Mo2Ir3Au3 (Pmmn)

Mo2Ir3Au3 was built from MoPt3 (I4/mmm) by replacing Pt by Au, then making a 2 + 2 superlattice of Au and Pd (100) planes ({110} on the underlying tetragonal axes), then replacing Pd by Ir.

The geometry is from r2SCAN (VASP, 450 eV cutoff) under symmetry constraints. Values from PBEsol (VASP) and the machine-learned potential MACE-MPA-0 follow a separate relaxation.

Computing times, on virtual CPUs of a shared AMD EPYC server
Method | k-points | One run
r2SCAN (VASP) | 8×4×4 | not given
PBEsol (VASP) | 8×4×4 | not given
MACE-MPA-0 | n/a | under 1 s on 1 CPU
PBEsol+DMFT (w2dynamics) | 10×4×4 | 21 min on 16 CPUs
One run is the wall time to compute the 16-atom cell from scratch, at fixed geometry with those k-points, plus any analysis of its bands, orbitals and charges, which differs between methods. DMFT's k-points and times are for primitive cells, which can have fewer atoms, and one run covers its bands and all the iterations of its loop.

The density of states is a broadened average over interpolated bands, and can be 20% or more from the value at the Fermi level itself.

The crystal is orthorhombic (Pmmn). Its primitive cell in extended XYZ format, in Å:
16
Lattice="3.9509 0 0 0 7.9806 0 0 0 7.9906" pbc="T T T"
Mo 0 0 0.133
Mo 0 0 3.73
Mo 1.975 3.99 1.865
Mo 1.975 3.99 6.258
Ir 0 3.99 0.055
Ir 1.975 0 1.942
Ir 1.975 2.07 0.101
Ir 0 6.061 1.896
Ir 1.975 5.91 0.101
Ir 0 1.92 1.896
Au 0 3.99 3.997
Au 1.975 0 5.992
Au 1.975 2 3.953
Au 0 5.99 6.035
Au 1.975 5.981 3.953
Au 0 1.99 6.035

Method | Formation energy (eV/atom) | Volume per atom (Å³) | Bulk modulus (GPa) | Density of states within 0.4 eV of E_F (states/eV per atom)
r2SCAN | 0.064 | 15.75 | n/a | 0.77
PBEsol | 0.037 | 15.40 | n/a | 0.82
MACE-MPA-0 | 0.089 | 15.89 | 211 | n/a

It has no band gap in r2SCAN, and the states at the Fermi level are mainly Mo d and Ir d. Dynamical mean-field theory (PBEsol+DMFT in w2dynamics; U = 3.2 eV and J = 0.53 eV on Mo d) describes the paramagnet at 600 K. Such results depend on U and J. The paramagnet is a Fermi liquid. It has a mass enhancement of 1.1 and no large unscreened d moment.

At 0 K, MACE-MPA-0 finds no imaginary vibration in a supercell of 32 atoms. In r2SCAN it is unstable against its elements.